Relaxed structures: CrMnO4

A uniaxial stress strained CrMnO4 along [001]. Positive strain is tensile. Indices refer to the conventional cell of the ordered crystal (P21/m). The atoms and the rest of the lattice relaxed, so that the only stress is the imposed one.

CrMnO4 (P21/m), -1.6% uniaxial strain along [001], spin-polarized, relaxed in PBEsol (VASP):
{"group": "P2_1/m", "cell": {"a": 4.684, "b": 2.875, "c": 8.971, "beta": 91.54}, "sites": [["Cr", "2e", 0.4663, 0.75, 0.3595], ["Mn", "2e", 0.0473, 0.75, 0.8649], ["O", "2e", 0.1405, 0.75, 0.2326], ["O", "2e", 0.2131, 0.25, 0.9759], ["O", "2e", 0.299, 0.25, 0.4689], ["O", "2e", 0.3495, 0.75, 0.7324]]}

CrMnO4 (P21/m), -0.8% uniaxial strain along [001], spin-polarized, relaxed in PBEsol (VASP):
{"group": "P2_1/m", "cell": {"a": 4.657, "b": 2.873, "c": 9.044, "beta": 91.48}, "sites": [["Cr", "2e", 0.4729, 0.75, 0.3602], ["Mn", "2e", 0.0408, 0.75, 0.865], ["O", "2e", 0.1519, 0.75, 0.2296], ["O", "2e", 0.2125, 0.25, 0.9731], ["O", "2e", 0.2994, 0.25, 0.4667], ["O", "2e", 0.3384, 0.75, 0.7294]]}

CrMnO4 (P21/m), +0.8% uniaxial strain along [001], spin-polarized, relaxed in PBEsol (VASP):
{"group": "P2_1/m", "cell": {"a": 4.593, "b": 2.868, "c": 9.19, "beta": 91.29}, "sites": [["Cr", "2e", 0.486, 0.75, 0.3616], ["Mn", "2e", 0.0272, 0.75, 0.8652], ["O", "2e", 0.1763, 0.75, 0.2234], ["O", "2e", 0.2112, 0.25, 0.9674], ["O", "2e", 0.3001, 0.25, 0.4625], ["O", "2e", 0.3148, 0.75, 0.7233]]}

CrMnO4 (P21/m), +1.6% uniaxial strain along [001], spin-polarized, relaxed in PBEsol (VASP):
{"group": "P2_1/m", "cell": {"a": 4.557, "b": 2.865, "c": 9.263, "beta": 91.18}, "sites": [["Cr", "2e", 0.4908, 0.75, 0.3623], ["Mn", "2e", 0.022, 0.75, 0.8654], ["O", "2e", 0.186, 0.75, 0.2209], ["O", "2e", 0.2109, 0.25, 0.9653], ["O", "2e", 0.3, 0.25, 0.4611], ["O", "2e", 0.3057, 0.75, 0.721]]}

CrMnO4 (P21/m), +1.6% uniaxial strain along [001], other dimensions held, spin-polarized, relaxed in PBEsol (VASP):
{"group": "P2_1/m", "cell": {"a": 4.627, "b": 2.871, "c": 9.263, "beta": 91.44}, "sites": [["Cr", "2e", 0.4892, 0.75, 0.3615], ["Mn", "2e", 0.0244, 0.75, 0.8649], ["O", "2e", 0.1806, 0.75, 0.2228], ["O", "2e", 0.2075, 0.25, 0.9665], ["O", "2e", 0.3042, 0.25, 0.4614], ["O", "2e", 0.3108, 0.75, 0.7227]]}
